Tetragonal CuBiTe2 from first principles

This crystal was modelled from CuInTe2 (I-42d) by replacing In by Bi.

Method
VASP relaxed the cell in r2SCAN, with PBE PAW potentials (Cu, Te, Bi_d), a 500 eV cutoff, Gaussian smearing of 0.1 eV. That geometry also served for the hybrid HSE06 (VASP). A copy was also relaxed with PBEsol (VASP) and the machine-learned potential SevenNet-0.

Computing times, on virtual CPUs of a shared AMD EPYC server
Method | k-points | One run
r2SCAN (VASP) | 9×9×9 | not given
r2SCAN (GPAW) | 9×9×9 | 16 min on 8 CPUs
PBEsol (VASP) | 9×9×9 | not given
HSE06 (VASP) | 8×8×8 | not given
SevenNet-0 | n/a | under 1 s on 1 CPU
One run is the wall time to compute the 8-atom cell from scratch, at fixed geometry with those k-points, plus any analysis of its bands, orbitals and charges, which differs between methods. HSE06 (VASP) takes its exact exchange from every second k-point along each axis.

A machine-learned potential finds that this structure, once disturbed, distorts and gains at least 23 meV per atom. Spin-orbit coupling is left out of the properties listed below, though the crystal holds Bi and Te.

Structure
data_CuBiTe2
_symmetry_space_group_name_H-M 'I-42d'
_symmetry_Int_Tables_number 122
_cell_length_a 6.566
_cell_length_b 6.566
_cell_length_c 12.57
_cell_angle_alpha 90
_cell_angle_beta 90
_cell_angle_gamma 90
loop_
_atom_site_label
_atom_site_fract_x
_atom_site_fract_y
_atom_site_fract_z
Cu1 0 0 0
Bi1 0 0 0.5
Te1 0.25 0.3125 0.375

Cu has 4 Te at 2.58 Å; Bi has 4 Te at 3.06 Å.

Stability
At 0 K, SevenNet-0 finds no imaginary vibration in a supercell of 64 atoms.

Properties
Band gap (eV): r2SCAN gives 0.11, HSE06 gives 0.45, PBEsol gives 0.00
Formation energy (eV/atom): r2SCAN gives −0.062, PBEsol gives 0.016, SevenNet-0 gives −0.146
Volume per atom (Å³): r2SCAN gives 33.87, PBEsol gives 32.87, SevenNet-0 gives 34.32
Bulk modulus (GPa): SevenNet-0 gives 38

Local-orbital LDA in the program SIESTA disagrees on the formation energy, giving 0.136 eV/atom.